Relaxed structures: NbWTi2O8

One point defect at a time was put into NbWTi2O8: O vacancy (next to 1 Nb, 1 Ti and 1 W); O vacancy (next to 1 Nb and 2 Ti); O vacancy (next to 2 Ti and 1 W). The perfect cell has 24 atoms. Its lattice was held, and the atoms relaxed.

NbWTi2O8 (Cmmm), relaxed in PBEsol (VASP):
{"group": "Cmmm", "cell": {"a": 6.619, "b": 6.809, "c": 5.798}, "sites": [["Nb", "2b", 0, 0.5, 0], ["O", "4g", 0.1985, 0, 0], ["O", "4h", 0.2037, 0, 0.5], ["O", "8n", 0, 0.2918, 0.2567], ["Ti", "4k", 0, 0, 0.2494], ["W", "2c", 0, 0.5, 0.5]]}

A neutral O vacancy (next to 1 Nb, 1 Ti and 1 W) in NbWTi2O8 (Cmmm), 24-atom cell, relaxed in PBEsol (VASP):
23
Lattice="6.6193 0 0 0 -6.8095 0 -3.3096 3.4047 -5.7982" pbc="T T T"
Nb 0 -3.312 -5.673
O -1.306 -0.092 -5.744
O 1.306 -0.092 -5.744
Nb 3.31 -0.006 -5.738
Ti 3.31 -3.386 -4.419
Ti 0 0.07 -4.375
O 3.31 1.476 -4.266
O 0 1.988 -4.301
O 3.31 -1.499 -4.247
W 0 -3.283 -3.047
O -1.353 -0.032 -2.952
O 1.353 -0.032 -2.952
W 3.31 -0.016 -2.948
O 1.924 -3.411 -2.818
O 4.696 -3.411 -2.818
O 3.31 -5.426 -1.49
Ti 3.31 -3.378 -1.519
O 3.31 -1.395 -1.474
Ti 0 0.083 -1.452
O 0 -4.799 -1.449
O 0 -2.037 -1.449
O 1.327 -0.036 -0.096
O 5.292 -0.036 -0.096

A neutral O vacancy (next to 1 Nb and 2 Ti) in NbWTi2O8 (Cmmm), 24-atom cell, relaxed in PBEsol (VASP):
{"group": "Imm2", "cell": {"a": 6.809, "b": 11.596, "c": 6.619}, "sites": [["Nb", "2a", 0, 0, 0.4459], ["Nb", "2b", 0, 0.5, 0.4952], ["O", "2a", 0, 0, 0.1633], ["O", "2b", 0, 0.5, 0.2], ["O", "2b", 0, 0.5, 0.7943], ["O", "4d", 0, 0.2453, 0.7971], ["O", "4d", 0, 0.2597, 0.2143], ["O", "8e", 0.1962, 0.1231, 0.5088], ["O", "8e", 0.2188, 0.3761, 0.4973], ["Ti", "4d", 0, 0.1483, 0.0214], ["Ti", "4d", 0, 0.3817, 0.9954], ["W", "4d", 0, 0.263, 0.5094]]}

A neutral O vacancy (next to 2 Ti and 1 W) in NbWTi2O8 (Cmmm), 24-atom cell, relaxed in PBEsol (VASP):
{"group": "Imm2", "cell": {"a": 6.809, "b": 11.596, "c": 6.619}, "sites": [["Nb", "4d", 0, 0.2433, 0.5004], ["O", "2a", 0, 0, 0.2028], ["O", "2a", 0, 0, 0.792], ["O", "2b", 0, 0.5, 0.1557], ["O", "4d", 0, 0.2374, 0.7966], ["O", "4d", 0, 0.2501, 0.1962], ["O", "8e", 0.198, 0.384, 0.5143], ["O", "8e", 0.2115, 0.1224, 0.4833], ["Ti", "4d", 0, 0.1232, 0.0021], ["Ti", "4d", 0, 0.3726, 0.998], ["W", "2a", 0, 0, 0.4986], ["W", "2b", 0, 0.5, 0.5779]]}
